Computed properties of NbMoAl4 (F222)

This crystal was derived from TiTaAl4 (F222; itself made from TiSi2 by substitution) by replacing Ta by W, then replacing W by Mo, then replacing Ti by Nb.

Method
We optimised the atoms and lattice with plane-wave PBE in VASP, keeping the symmetry. For comparison we relaxed it with the machine-learned potential SevenNet-l3i5.

Computing times, on virtual CPUs of a shared server
Method | k-points | One run
PBE (VASP) | 9×9×9 | 2.4 min on 2 CPUs
SevenNet-l3i5 | n/a | under 1 s on 1 CPU
One run is the wall time to compute the 6-atom cell from scratch, at fixed geometry with those k-points, plus any analysis of its bands, orbitals and charges, which differs between methods.

A machine-learned potential finds that this structure, once disturbed, distorts and gains at least 43 meV per atom. The density of states is a broadened average over interpolated bands, and can be 20% or more from the value at the Fermi level itself.

Properties
Property | PBE | SevenNet-l3i5
Formation energy (eV/atom) | −0.171 | −0.304
Volume per atom (Å³) | 16.14 | 15.80
Density of states at E_F (states/eV per atom) | 0.83 | n/a

It has no band gap in PBE, and the states at the Fermi level are mainly Nb d and Mo d.

Stability
At 0 K, SevenNet-l3i5 finds it unstable, with imaginary vibration at the zone centre (down to 34i cm⁻¹).

Structure
The crystal is orthorhombic (F222). Its primitive cell in extended XYZ format, in Å:
6
Lattice="0 4.2146 4.5636 2.5169 0 4.5636 2.5169 4.2146 0" pbc="T T T"
Al 2.517 7.013 4.564
Al 2.517 1.416 4.564
Al 1.258 0.693 2.282
Al 1.258 3.521 2.282
Nb 2.517 4.215 4.564
Mo 3.775 6.322 6.845